Relaxed structures: Ag2GaBO4

In Ag2GaBO4, one Ga atom in 5 was replaced by Zn or Cd. All runs used one cell of 40 atoms, in which the atoms and the lattice relaxed.

Ag2GaBO4 (I-4), relaxed in r2SCAN:
{"group": "I-4", "cell": {"a": 4.894, "c": 7.508}, "sites": [["Ag", "2a", 0, 0, 0], ["Ag", "2c", 0, 0.5, 0.25], ["B", "2d", 0, 0.5, 0.75], ["Ga", "2b", 0, 0, 0.5], ["O", "8g", 0.1277, 0.2842, 0.6385]]}

Ag2GaBO4 (I-4), relaxed in r2SCAN+D3(BJ)-ATM:
{"group": "I-4", "cell": {"a": 4.886, "c": 7.478}, "sites": [["Ag", "2a", 0, 0, 0], ["Ag", "2c", 0, 0.5, 0.25], ["B", "2d", 0, 0.5, 0.75], ["Ga", "2b", 0, 0, 0.5], ["O", "8g", 0.1283, 0.2843, 0.6384]]}

Zn substituting for Ga in Ag2GaBO4 (I-4), 1 in 5, spin-polarized, relaxed in r2SCAN:
{"group": "I-4", "cell": {"a": 10.917, "c": 7.551}, "sites": [["Ag", "2a", 0, 0, 0], ["Ag", "2c", 0, 0.5, 0.25], ["Ag", "8g", 0.0958, 0.2977, 0.5094], ["Ag", "8g", 0.0981, 0.8088, 0.7428], ["B", "2d", 0, 0.5, 0.75], ["B", "8g", 0.1032, 0.7972, 0.244], ["Ga", "8g", 0.1003, 0.3013, 0.9991], ["O", "8g", 0.0081, 0.1933, 0.1312], ["O", "8g", 0.0087, 0.6119, 0.861], ["O", "8g", 0.0916, 0.684, 0.3543], ["O", "8g", 0.0934, 0.1132, 0.6468], ["O", "8g", 0.2149, 0.216, 0.8678], ["Zn", "2b", 0, 0, 0.5]]}

Zn substituting for Ga in Ag2GaBO4 (I-4), 1 in 5, spin-polarized, relaxed in PBEsol:
{"group": "I-4", "cell": {"a": 10.797, "c": 7.639}, "sites": [["Ag", "2a", 0, 0, 0], ["Ag", "2c", 0, 0.5, 0.25], ["Ag", "8g", 0.0951, 0.2974, 0.5102], ["Ag", "8g", 0.0981, 0.8089, 0.7406], ["B", "2d", 0, 0.5, 0.75], ["B", "8g", 0.1032, 0.7971, 0.2438], ["Ga", "8g", 0.1003, 0.3015, 0.9987], ["O", "8g", 0.0091, 0.1914, 0.132], ["O", "8g", 0.0111, 0.6127, 0.8602], ["O", "8g", 0.0896, 0.6834, 0.3535], ["O", "8g", 0.0921, 0.1146, 0.6482], ["O", "8g", 0.2169, 0.7829, 0.1333], ["Zn", "2b", 0, 0, 0.5]]}

Zn substituting for Ga in Ag2GaBO4 (I-4), 1 in 5, spin-polarized, relaxed in r2SCAN+D3(BJ)-ATM:
{"group": "I-4", "cell": {"a": 10.904, "c": 7.51}, "sites": [["Ag", "2a", 0, 0, 0], ["Ag", "2c", 0, 0.5, 0.25], ["Ag", "8g", 0.0959, 0.2979, 0.5092], ["Ag", "8g", 0.0981, 0.8087, 0.743], ["B", "2d", 0, 0.5, 0.75], ["B", "8g", 0.1032, 0.7972, 0.2443], ["Ga", "8g", 0.1003, 0.3011, 0.9991], ["O", "8g", 0.0082, 0.193, 0.1312], ["O", "8g", 0.009, 0.6119, 0.8612], ["O", "8g", 0.0914, 0.6841, 0.3547], ["O", "8g", 0.0933, 0.1135, 0.6463], ["O", "8g", 0.2152, 0.2159, 0.8678], ["Zn", "2b", 0, 0, 0.5]]}

Cd substituting for Ga in Ag2GaBO4 (I-4), 1 in 5, spin-polarized, relaxed in r2SCAN:
{"group": "I-4", "cell": {"a": 10.907, "c": 7.701}, "sites": [["Ag", "2a", 0, 0, 0], ["Ag", "2c", 0, 0.5, 0.25], ["Ag", "8g", 0.0853, 0.2975, 0.5099], ["Ag", "8g", 0.1022, 0.8055, 0.7515], ["B", "2d", 0, 0.5, 0.75], ["B", "8g", 0.108, 0.7942, 0.2304], ["Cd", "2b", 0, 0, 0.5], ["Ga", "8g", 0.1023, 0.3032, 0.0005], ["O", "8g", 0.0048, 0.6118, 0.86], ["O", "8g", 0.0052, 0.195, 0.1228], ["O", "8g", 0.0939, 0.6831, 0.3443], ["O", "8g", 0.0946, 0.1244, 0.6708], ["O", "8g", 0.2187, 0.7764, 0.1179]]}

Cd substituting for Ga in Ag2GaBO4 (I-4), 1 in 5, spin-polarized, relaxed in PBEsol:
{"group": "I-4", "cell": {"a": 10.784, "c": 7.792}, "sites": [["Ag", "2a", 0, 0, 0], ["Ag", "2c", 0, 0.5, 0.25], ["Ag", "8g", 0.0841, 0.2963, 0.5105], ["Ag", "8g", 0.1021, 0.8071, 0.7474], ["B", "2d", 0, 0.5, 0.75], ["B", "8g", 0.1076, 0.7937, 0.2305], ["Cd", "2b", 0, 0, 0.5], ["Ga", "8g", 0.1021, 0.3039, 0.9991], ["O", "8g", 0.0062, 0.1937, 0.1238], ["O", "8g", 0.0085, 0.6128, 0.8591], ["O", "8g", 0.0918, 0.6822, 0.344], ["O", "8g", 0.0938, 0.1252, 0.6715], ["O", "8g", 0.2197, 0.7743, 0.1201]]}

Cd substituting for Ga in Ag2GaBO4 (I-4), 1 in 5, spin-polarized, relaxed in r2SCAN+D3(BJ)-ATM:
{"group": "I-4", "cell": {"a": 10.889, "c": 7.669}, "sites": [["Ag", "2a", 0, 0, 0], ["Ag", "2c", 0, 0.5, 0.25], ["Ag", "8g", 0.0849, 0.2974, 0.5095], ["Ag", "8g", 0.1024, 0.8055, 0.7514], ["B", "2d", 0, 0.5, 0.75], ["B", "8g", 0.108, 0.7942, 0.2301], ["Cd", "2b", 0, 0, 0.5], ["Ga", "8g", 0.1023, 0.3033, 0.0004], ["O", "8g", 0.0052, 0.6119, 0.8602], ["O", "8g", 0.0053, 0.1947, 0.1225], ["O", "8g", 0.0937, 0.6831, 0.3441], ["O", "8g", 0.0944, 0.1246, 0.6711], ["O", "8g", 0.2186, 0.7761, 0.1174]]}
